Relaxed structures: HfZr3O8

In HfZr3O8, every O atom was replaced by S or Se. Each began in the structure of HfZr3O8, and the atoms and the lattice relaxed within its symmetry.

HfZr3S8 (C222), relaxed in LDA (VASP):
{"group": "C222", "cell": {"a": 7.08, "b": 10.628, "c": 7.081}, "sites": [["Hf", "2a", 0, 0, 0], ["S", "4g", 0, 0.2342, 0], ["S", "4h", 0, 0.2637, 0.5], ["S", "8l", 0.249, 0.0131, 0.2485], ["Zr", "2c", 0, 0.5, 0.5], ["Zr", "4k", 0.25, 0.25, 0.2497]]}

HfZr3S8 (C222), relaxed in PBE (CP2K):
{"group": "C222", "cell": {"a": 7.183, "b": 11.198, "c": 7.184}, "sites": [["Hf", "2a", 0, 0, 0], ["S", "4g", 0, 0.2249, 0], ["S", "4h", 0, 0.2728, 0.5], ["S", "8l", 0.2489, 0.022, 0.2482], ["Zr", "2c", 0, 0.5, 0.5], ["Zr", "4k", 0.25, 0.25, 0.2495]]}

HfZr3Se8 (C222), relaxed in r2SCAN (VASP):
{"group": "C222", "cell": {"a": 7.527, "b": 11.377, "c": 7.527}, "sites": [["Hf", "2a", 0, 0, 0], ["Se", "4g", 0, 0.2317, 0], ["Se", "4h", 0, 0.2661, 0.5], ["Se", "8l", 0.249, 0.0155, 0.2484], ["Zr", "2c", 0, 0.5, 0.5], ["Zr", "4k", 0.25, 0.25, 0.2498]]}

HfZr3Se8 (C222), relaxed in LDA (VASP):
{"group": "C222", "cell": {"a": 7.415, "b": 10.74, "c": 7.418}, "sites": [["Hf", "2a", 0, 0, 0], ["Se", "4g", 0, 0.2435, 0], ["Se", "4h", 0, 0.2543, 0.5], ["Se", "8l", 0.2491, 0.0039, 0.2486], ["Zr", "2c", 0, 0.5, 0.5], ["Zr", "4k", 0.25, 0.25, 0.2501]]}

HfZr3Se8 (C222), relaxed in PBE (CP2K):
{"group": "C222", "cell": {"a": 7.578, "b": 11.346, "c": 7.578}, "sites": [["Hf", "2a", 0, 0, 0], ["Se", "4g", 0, 0.2337, 0], ["Se", "4h", 0, 0.264, 0.5], ["Se", "8l", 0.2491, 0.0134, 0.2483], ["Zr", "2c", 0, 0.5, 0.5], ["Zr", "4k", 0.25, 0.25, 0.2499]]}
